Relaxed structures: PbZnSe2

In PbZnSe2, every Zn atom was replaced by Cd or Hg. Each began in the structure of PbZnSe2, and the atoms and the lattice relaxed within its symmetry.

PbZnSe2 (P-6m2), unstable to distortion according to a learned potential, relaxed in r2SCAN+rVV10 (VASP):
{"group": "P-6m2", "cell": {"a": 4.026, "c": 17.498}, "sites": [["Pb", "2i", "2/3", "1/3", 0.1141], ["Se", "2g", 0, 0, 0.2031], ["Se", "2i", "2/3", "1/3", 0.3885], ["Zn", "2g", 0, 0, 0.3622]]}

PbCdSe2 (P-6m2), unstable to distortion according to a learned potential, relaxed in r2SCAN+rVV10 (VASP):
{"group": "P-6m2", "cell": {"a": 4.295, "c": 17.328}, "sites": [["Cd", "2g", 0, 0, 0.3573], ["Pb", "2i", "2/3", "1/3", 0.1085], ["Se", "2g", 0, 0, 0.1888], ["Se", "2i", "2/3", "1/3", 0.393]]}

PbHgSe2 (P-6m2), unstable to distortion according to a learned potential, relaxed in r2SCAN+rVV10 (VASP):
{"group": "P-6m2", "cell": {"a": 4.295, "c": 17.849}, "sites": [["Hg", "2g", 0, 0, 0.3551], ["Pb", "2i", "2/3", "1/3", 0.1063], ["Se", "2g", 0, 0, 0.184], ["Se", "2i", "2/3", "1/3", 0.3912]]}

PbCdSe2 (P-6m2), held on the lattice of PbZnSe2, relaxed in r2SCAN+rVV10 (VASP):
{"group": "P-6m2", "cell": {"a": 4.027, "c": 17.491}, "sites": [["Cd", "2g", 0, 0, 0.3486], ["Pb", "2i", "2/3", "1/3", 0.1023], ["Se", "2g", 0, 0, 0.1918], ["Se", "2i", "2/3", "1/3", 0.406]]}
